Crystal record: TiAgAl (P63/mmc)

This crystal was modelled from TiAuAl (P63/mmc) by replacing Au by Ag.

r2SCAN: meta-GGA DFT (VASP), gave the structure
PBEsol: plane-wave DFT (VASP), relaxed for itself
PET-OMat-S: machine-learned potential, relaxed for itself

Computing times, on virtual CPUs of a shared Intel Xeon server
Method | k-points | One run
r2SCAN (VASP) | 10×10×7 | not given
r2SCAN (GPAW) | 10×10×7 | 2.2 min on 4 CPUs
PBEsol (VASP) | 10×10×7 | not given
TPSS (VASP) | 10×10×7 | not given
PET-OMat-S | n/a | under 1 s on 1 CPU
One run is the wall time to compute the 6-atom cell from scratch, at fixed geometry with those k-points, plus any analysis of its bands, orbitals and charges, which differs between methods.

The thermal expansion is from quasi-harmonic theory to first order, for the perfect crystal. Against 85 measured crystals, PBEsol's mean coefficient was typically 8% off in insulators and 12% in metals, mostly too low, and one time in ten a quarter off or more. The phonons were computed in supercells, with k-meshes of their own and a smearing of 0.3 eV. The heat capacity is that of harmonic phonons and any free electrons at the static lattice, with the work of expansion. Against 97 measured crystals, PBEsol's heat capacity was typically 1.5% off, and one time in ten 5% or more.

The crystal is hexagonal, P63/mmc (No. 194), with a = 4.459 Å, c = 5.744 Å. Its sites are Al 2c (1/3, 2/3, 1/4); Ti 2a (0, 0, 0); Ag 2d (2/3, 1/3, 1/4).

Property | r2SCAN | PBEsol | PET-OMat-S
Formation energy (eV/atom) | −0.169 | −0.197 | −0.184
Volume per atom (Å³) | 16.48 | 16.14 | 16.76
Mean linear thermal expansion coefficient at 300 K (10⁻⁶/K) | n/a | 12.0 | n/a
Heat capacity at constant pressure at 300 K (J/(K·mol of atoms)) | n/a | 24.2 | n/a

It has no band gap in r2SCAN, and the states at the Fermi level are mainly Ti d. The force field EAM disagrees on the volume per atom, giving 18.00 Å³.

At 0 K, PBEsol finds no imaginary vibration at the zone centre.